Relaxed structures: HfO2

Films of HfO2 with (010) faces were cut to different thicknesses. Each has the bulk's composition, and bare surfaces. The in-plane lattice was held at the bulk's, and all atoms relaxed.

The (010) surface of HfO2 (P21/c), 5.2 Å film, relaxed in PBE (VASP):
12
Lattice="5.3253 0.0001 0 -0.8655 5.067 0 0 0 17.7465" pbc="T T F"
Hf 3.693 3.65 6.825
O 0.138 4.479 6.806
O 2.267 2.341 7.512
O 4.748 2.278 7.727
O 2.821 4.785 8.114
Hf 0.971 3.579 8.487
Hf 3.489 1.488 9.259
O 1.639 0.282 9.633
O -0.288 2.789 10.019
O 2.193 2.727 10.234
O 4.322 0.588 10.94
Hf 0.766 1.417 10.922

The (010) surface of HfO2 (P21/c), 7.8 Å film, relaxed in PBE (VASP):
18
Lattice="5.3253 0.0001 0 -0.8655 5.067 0 0 0 20.3413" pbc="T T F"
Hf 3.672 3.613 6.792
O 0.091 4.49 6.818
O 2.237 2.358 7.522
O 4.751 2.309 7.784
O 2.743 4.819 7.963
Hf 0.931 3.643 8.53
Hf 3.45 1.444 9.177
O 1.672 0.356 9.633
O -0.419 2.841 10.169
O 2.244 2.841 10.173
O 4.334 0.356 10.708
Hf 0.787 1.444 11.164
Hf 3.593 3.643 11.812
O 0.081 4.819 12.378
O 2.088 2.309 12.557
O 4.9 2.358 12.82
Hf 1.01 3.613 13.549
O 2.753 4.49 13.523

The (010) surface of HfO2 (P21/c), 10.4 Å film, relaxed in PBE (VASP):
24
Lattice="5.3253 0.0001 0 -0.8655 5.067 0 0 0 22.9362" pbc="T T F"
Hf 3.692 3.624 6.785
O 0.1 4.514 6.845
O 2.259 2.372 7.541
O 4.777 2.31 7.753
O 2.756 4.825 7.95
Hf 0.944 3.644 8.543
Hf 3.488 1.453 9.158
O 1.728 0.354 9.649
O -0.368 2.818 10.152
O 2.276 2.822 10.224
O 4.409 0.348 10.62
Hf 0.848 1.395 11.217
Hf 3.611 3.672 11.72
O 0.051 4.719 12.316
O 2.184 2.245 12.712
O 4.828 2.25 12.784
O 2.732 4.713 13.287
Hf 0.971 3.615 13.778
Hf 3.515 1.423 14.394
O 1.704 0.242 14.986
O -0.318 2.757 15.183
O 2.201 2.695 15.395
O 4.36 0.553 16.091
Hf 0.767 1.443 16.151
